Relaxed structures: Pt3NiTe4

A uniaxial stress strained Pt3NiTe4 along [11-20]. Positive strain is tensile. The atoms and the rest of the lattice relaxed, so that the only stress is the imposed one.

Pt3NiTe4 (R3m), -3.6% uniaxial strain along [11-20], relaxed in rev-vdW-DF2 (VASP):
{"group": "Cm", "cell": {"a": 6.959, "b": 3.803, "c": 13.68, "beta": 101.49}, "sites": [["Ni", "2a", 0.183, 0.5, 0.055], ["Pt", "2a", 0.1855, 0, 0.5549], ["Pt", "2a", 0.3149, 0.5, 0.4417], ["Pt", "2a", 0.3206, 0, 0.959], ["Te", "2a", 0.0385, 0, 0.1346], ["Te", "2a", 0.0489, 0.5, 0.6526], ["Te", "2a", 0.4519, 0, 0.3445], ["Te", "2a", 0.4567, 0.5, 0.8578]]}

Pt3NiTe4 (R3m), -3.6% uniaxial strain along [11-20], other dimensions held, relaxed in rev-vdW-DF2 (VASP):
{"group": "Cm", "cell": {"a": 6.832, "b": 3.803, "c": 13.46, "beta": 99.74}, "sites": [["Ni", "2a", 0.1811, 0.5, 0.0558], ["Pt", "2a", 0.185, 0, 0.5557], ["Pt", "2a", 0.3176, 0.5, 0.4407], ["Pt", "2a", 0.3196, 0, 0.9586], ["Te", "2a", 0.0363, 0, 0.1368], ["Te", "2a", 0.0467, 0.5, 0.6555], ["Te", "2a", 0.4563, 0, 0.3414], ["Te", "2a", 0.4574, 0.5, 0.8555]]}
